Relaxed structures: ZnS

A uniaxial stress strained ZnS along [11-20]. Positive strain is tensile. The atoms and the rest of the lattice relaxed, so that the only stress is the imposed one.

ZnS (R3m), +1.2% uniaxial strain along [11-20], relaxed in r2SCAN:
{"group": "Cm", "cell": {"a": 6.562, "b": 3.853, "c": 15.724, "beta": 98.08}, "sites": [["S", "2a", 0.048, 0.5, 0.65], ["S", "2a", 0.1829, 0.5, 0.0501], ["S", "2a", 0.3185, 0.5, 0.4498], ["S", "2a", 0.4132, 0, 0.2497], ["S", "2a", 0.4533, 0.5, 0.8501], ["Zn", "2a", 0.0017, 0, 0.0003], ["Zn", "2a", 0.101, 0.5, 0.8002], ["Zn", "2a", 0.2321, 0.5, 0.2001], ["Zn", "2a", 0.3667, 0.5, 0.6], ["Zn", "2a", 0.4662, 0, 0.3999]]}

ZnS (R3m), +1.2% uniaxial strain along [11-20], relaxed in PBEsol:
{"group": "Cm", "cell": {"a": 6.521, "b": 3.829, "c": 15.627, "beta": 98.08}, "sites": [["S", "2a", 0.0479, 0.5, 0.6499], ["S", "2a", 0.1828, 0.5, 0.0502], ["S", "2a", 0.3186, 0.5, 0.4498], ["S", "2a", 0.4132, 0, 0.2497], ["S", "2a", 0.4534, 0.5, 0.8501], ["Zn", "2a", 0.0016, 0, 0.0003], ["Zn", "2a", 0.101, 0.5, 0.8002], ["Zn", "2a", 0.2321, 0.5, 0.2001], ["Zn", "2a", 0.3667, 0.5, 0.6], ["Zn", "2a", 0.4662, 0, 0.3999]]}

ZnS (R3m), +2.4% uniaxial strain along [11-20], relaxed in r2SCAN:
{"group": "Cm", "cell": {"a": 6.53, "b": 3.898, "c": 15.692, "beta": 98.15}, "sites": [["S", "2a", 0.0458, 0.5, 0.6498], ["S", "2a", 0.1824, 0.5, 0.05], ["S", "2a", 0.3204, 0.5, 0.4496], ["S", "2a", 0.4096, 0, 0.2495], ["S", "2a", 0.4567, 0.5, 0.8499], ["Zn", "2a", 0.0033, 0, 0.0005], ["Zn", "2a", 0.1021, 0.5, 0.8004], ["Zn", "2a", 0.2306, 0.5, 0.2003], ["Zn", "2a", 0.3666, 0.5, 0.6002], ["Zn", "2a", 0.4659, 0, 0.4001]]}

ZnS (R3m), +2.4% uniaxial strain along [11-20], relaxed in PBEsol:
{"group": "Cm", "cell": {"a": 6.489, "b": 3.874, "c": 15.594, "beta": 98.14}, "sites": [["S", "2a", 0.0456, 0.5, 0.6497], ["S", "2a", 0.1823, 0.5, 0.0499], ["S", "2a", 0.3206, 0.5, 0.4496], ["S", "2a", 0.4096, 0, 0.2495], ["S", "2a", 0.4568, 0.5, 0.8499], ["Zn", "2a", 0.0033, 0, 0.0005], ["Zn", "2a", 0.1021, 0.5, 0.8004], ["Zn", "2a", 0.2307, 0.5, 0.2003], ["Zn", "2a", 0.3666, 0.5, 0.6002], ["Zn", "2a", 0.4659, 0, 0.4001]]}

ZnS (R3m), +3.6% uniaxial strain along [11-20], relaxed in r2SCAN:
{"group": "Cm", "cell": {"a": 6.498, "b": 3.944, "c": 15.659, "beta": 98.21}, "sites": [["S", "2a", 0.0435, 0.5, 0.6496], ["S", "2a", 0.1819, 0.5, 0.0498], ["S", "2a", 0.3224, 0.5, 0.4494], ["S", "2a", 0.4059, 0, 0.2493], ["S", "2a", 0.4602, 0.5, 0.8497], ["Zn", "2a", 0.0048, 0, 0.0007], ["Zn", "2a", 0.1034, 0.5, 0.8005], ["Zn", "2a", 0.2291, 0.5, 0.2005], ["Zn", "2a", 0.3664, 0.5, 0.6004], ["Zn", "2a", 0.4657, 0, 0.4003]]}

ZnS (R3m), +3.6% uniaxial strain along [11-20], relaxed in PBEsol:
{"group": "Cm", "cell": {"a": 6.456, "b": 3.92, "c": 15.56, "beta": 98.21}, "sites": [["S", "2a", 0.0434, 0.5, 0.6495], ["S", "2a", 0.1817, 0.5, 0.0498], ["S", "2a", 0.3226, 0.5, 0.4494], ["S", "2a", 0.4058, 0, 0.2493], ["S", "2a", 0.4603, 0.5, 0.8497], ["Zn", "2a", 0.0048, 0, 0.0007], ["Zn", "2a", 0.1035, 0.5, 0.8006], ["Zn", "2a", 0.2291, 0.5, 0.2005], ["Zn", "2a", 0.3664, 0.5, 0.6004], ["Zn", "2a", 0.4658, 0, 0.4003]]}

ZnS (R3m), +3.6% uniaxial strain along [11-20], other dimensions held, relaxed in r2SCAN:
{"group": "Cm", "cell": {"a": 6.594, "b": 3.944, "c": 15.756, "beta": 98.02}, "sites": [["S", "2a", 0.0434, 0, 0.1503], ["S", "2a", 0.0907, 0.5, 0.7507], ["S", "2a", 0.1797, 0, 0.5506], ["S", "2a", 0.3178, 0, 0.9502], ["S", "2a", 0.4544, 0, 0.3504], ["Zn", "2a", 0.0338, 0.5, 0.5997], ["Zn", "2a", 0.1333, 0, 0.3996], ["Zn", "2a", 0.2694, 0, 0.7995], ["Zn", "2a", 0.3975, 0, 0.1995], ["Zn", "2a", 0.4967, 0.5, 0.9993]]}

ZnS (R3m), +3.6% uniaxial strain along [11-20], other dimensions held, relaxed in PBEsol:
{"group": "Cm", "cell": {"a": 6.553, "b": 3.92, "c": 15.66, "beta": 98.02}, "sites": [["S", "2a", 0.0433, 0, 0.1504], ["S", "2a", 0.0907, 0.5, 0.7507], ["S", "2a", 0.1796, 0, 0.5506], ["S", "2a", 0.3179, 0, 0.9502], ["S", "2a", 0.4546, 0, 0.3505], ["Zn", "2a", 0.0337, 0.5, 0.5997], ["Zn", "2a", 0.1333, 0, 0.3996], ["Zn", "2a", 0.2693, 0, 0.7995], ["Zn", "2a", 0.3974, 0, 0.1994], ["Zn", "2a", 0.4967, 0.5, 0.9993]]}
